Relaxed structures: Mn2Ga3

In Mn2Ga3, one Ga atom in 18 (next to 8 Ga and 4 Mn) was replaced by Zn, Sn or Pb. All runs used one cell of 30 atoms, in which the atoms and the lattice relaxed.

Mn2Ga3 (P4/m), spin-polarized, relaxed in PBEsol:
{"group": "P4/m", "cell": {"a": 5.996, "c": 3.694}, "sites": [["Ga", "1a", 0, 0, 0], ["Ga", "1d", 0.5, 0.5, 0.5], ["Ga", "4k", 0.1072, 0.6826, 0.5], ["Mn", "4j", 0.1975, 0.3807, 0]]}

Mn2Ga3 (P4/m), spin-polarized, relaxed in r2SCAN+rVV10:
{"group": "P4/m", "cell": {"a": 6.072, "c": 3.795}, "sites": [["Ga", "1a", 0, 0, 0], ["Ga", "1d", 0.5, 0.5, 0.5], ["Ga", "4k", 0.1059, 0.6852, 0.5], ["Mn", "4j", 0.1969, 0.3794, 0]]}

Zn substituting for Ga (next to 8 Ga and 4 Mn) in Mn2Ga3 (P4/m), 1 in 18, spin-polarized, relaxed in r2SCAN:
{"group": "P4/m", "cell": {"a": 6.1, "c": 11.449}, "sites": [["Ga", "1d", 0.5, 0.5, 0.5], ["Ga", "2g", 0, 0, 0.3337], ["Ga", "2h", 0.5, 0.5, 0.1674], ["Ga", "4k", 0.1062, 0.685, 0.5], ["Ga", "8l", 0.1043, 0.6891, 0.1645], ["Mn", "4j", 0.1984, 0.3864, 0], ["Mn", "8l", 0.1965, 0.3802, 0.3324], ["Zn", "1a", 0, 0, 0]]}

Zn substituting for Ga (next to 8 Ga and 4 Mn) in Mn2Ga3 (P4/m), 1 in 18, spin-polarized, relaxed in PBEsol:
{"group": "P4/m", "cell": {"a": 5.996, "c": 11.026}, "sites": [["Ga", "1d", 0.5, 0.5, 0.5], ["Ga", "2g", 0, 0, 0.3338], ["Ga", "2h", 0.5, 0.5, 0.1675], ["Ga", "4k", 0.1076, 0.6821, 0.5], ["Ga", "8l", 0.1057, 0.6853, 0.1641], ["Mn", "4j", 0.2004, 0.3865, 0], ["Mn", "8l", 0.1969, 0.3805, 0.3323], ["Zn", "1a", 0, 0, 0]]}

Zn substituting for Ga (next to 8 Ga and 4 Mn) in Mn2Ga3 (P4/m), 1 in 18, spin-polarized, relaxed in r2SCAN+rVV10:
{"group": "P4/m", "cell": {"a": 6.074, "c": 11.366}, "sites": [["Ga", "1d", 0.5, 0.5, 0.5], ["Ga", "2g", 0, 0, 0.3337], ["Ga", "2h", 0.5, 0.5, 0.1674], ["Ga", "4k", 0.1061, 0.6851, 0.5], ["Ga", "8l", 0.1041, 0.6892, 0.1645], ["Mn", "4j", 0.1985, 0.3864, 0], ["Mn", "8l", 0.1965, 0.3802, 0.3324], ["Zn", "1a", 0, 0, 0]]}

Sn substituting for Ga (next to 8 Ga and 4 Mn) in Mn2Ga3 (P4/m), 1 in 18, spin-polarized, relaxed in r2SCAN:
{"group": "P4/m", "cell": {"a": 6.171, "c": 11.655}, "sites": [["Ga", "1d", 0.5, 0.5, 0.5], ["Ga", "2g", 0, 0, 0.3323], ["Ga", "2h", 0.5, 0.5, 0.1696], ["Ga", "4k", 0.1047, 0.6862, 0.5], ["Ga", "8l", 0.1102, 0.6784, 0.1722], ["Mn", "4j", 0.2016, 0.3883, 0], ["Mn", "8l", 0.1972, 0.3788, 0.3371], ["Sn", "1a", 0, 0, 0]]}

Sn substituting for Ga (next to 8 Ga and 4 Mn) in Mn2Ga3 (P4/m), 1 in 18, spin-polarized, relaxed in PBEsol:
{"group": "P4/m", "cell": {"a": 6.054, "c": 11.108}, "sites": [["Ga", "1d", 0.5, 0.5, 0.5], ["Ga", "2g", 0, 0, 0.3328], ["Ga", "2h", 0.5, 0.5, 0.1704], ["Ga", "4k", 0.1067, 0.682, 0.5], ["Ga", "8l", 0.1118, 0.6754, 0.1718], ["Mn", "4j", 0.2017, 0.3879, 0], ["Mn", "8l", 0.1973, 0.3789, 0.3363], ["Sn", "1a", 0, 0, 0]]}

Sn substituting for Ga (next to 8 Ga and 4 Mn) in Mn2Ga3 (P4/m), 1 in 18, spin-polarized, relaxed in r2SCAN+rVV10:
{"group": "P4/m", "cell": {"a": 6.132, "c": 11.524}, "sites": [["Ga", "1d", 0.5, 0.5, 0.5], ["Ga", "2g", 0, 0, 0.3325], ["Ga", "2h", 0.5, 0.5, 0.1696], ["Ga", "4k", 0.1051, 0.6857, 0.5], ["Ga", "8l", 0.1103, 0.6782, 0.172], ["Mn", "4j", 0.2015, 0.3875, 0], ["Mn", "8l", 0.1971, 0.3783, 0.3367], ["Sn", "1a", 0, 0, 0]]}

Pb substituting for Ga (next to 8 Ga and 4 Mn) in Mn2Ga3 (P4/m), 1 in 18, spin-polarized, relaxed in r2SCAN:
{"group": "P4/m", "cell": {"a": 6.215, "c": 11.728}, "sites": [["Ga", "1d", 0.5, 0.5, 0.5], ["Ga", "2g", 0, 0, 0.3309], ["Ga", "2h", 0.5, 0.5, 0.1723], ["Ga", "4k", 0.1039, 0.687, 0.5], ["Ga", "8l", 0.1123, 0.6755, 0.1754], ["Mn", "4j", 0.204, 0.3967, 0], ["Mn", "8l", 0.1974, 0.3794, 0.3396], ["Pb", "1a", 0, 0, 0]]}

Pb substituting for Ga (next to 8 Ga and 4 Mn) in Mn2Ga3 (P4/m), 1 in 18, spin-polarized, relaxed in PBEsol:
{"group": "P4/m", "cell": {"a": 6.09, "c": 11.133}, "sites": [["Ga", "1d", 0.5, 0.5, 0.5], ["Ga", "2g", 0, 0, 0.3325], ["Ga", "2h", 0.5, 0.5, 0.1733], ["Ga", "4k", 0.1063, 0.6818, 0.5], ["Ga", "8l", 0.114, 0.6725, 0.1743], ["Mn", "4j", 0.205, 0.3953, 0], ["Mn", "8l", 0.1971, 0.3779, 0.338], ["Pb", "1a", 0, 0, 0]]}

Pb substituting for Ga (next to 8 Ga and 4 Mn) in Mn2Ga3 (P4/m), 1 in 18, spin-polarized, relaxed in r2SCAN+rVV10:
{"group": "P4/m", "cell": {"a": 6.178, "c": 11.637}, "sites": [["Ga", "1d", 0.5, 0.5, 0.5], ["Ga", "2g", 0, 0, 0.3313], ["Ga", "2h", 0.5, 0.5, 0.1719], ["Ga", "4k", 0.1042, 0.6869, 0.5], ["Ga", "8l", 0.1122, 0.6757, 0.1751], ["Mn", "4j", 0.2036, 0.396, 0], ["Mn", "8l", 0.1972, 0.3792, 0.3392], ["Pb", "1a", 0, 0, 0]]}
